Relaxed structures: Hf3ZrO8

One point defect at a time was put into Hf3ZrO8: Hf vacancy (site 1 of 2); Hf vacancy (site 2 of 2). The perfect cell has 24 atoms. Its lattice was held, and the atoms relaxed.

A neutral Hf vacancy (site 2 of 2) in Hf3ZrO8 (I-42m), 24-atom cell, relaxed in PBEsol (VASP):
{"group": "Amm2", "cell": {"a": 7.122, "b": 7.122, "c": 10.285}, "sites": [["Hf", "2b", 0.5, 0, 0.9991], ["Hf", "8f", 0.2416, 0.2497, 0.2502], ["O", "4c", 0.2536, 0, 0.1225], ["O", "4c", 0.2543, 0, 0.8775], ["O", "4c", 0.2654, 0, 0.6354], ["O", "4c", 0.2664, 0, 0.3635], ["O", "4d", 0, 0.2343, 0.132], ["O", "4d", 0, 0.2344, 0.8674], ["O", "4e", 0.5, 0.2439, 0.8774], ["O", "4e", 0.5, 0.2447, 0.1263], ["Zr", "2a", 0, 0, 0.9979], ["Zr", "2b", 0.5, 0, 0.4978]]}
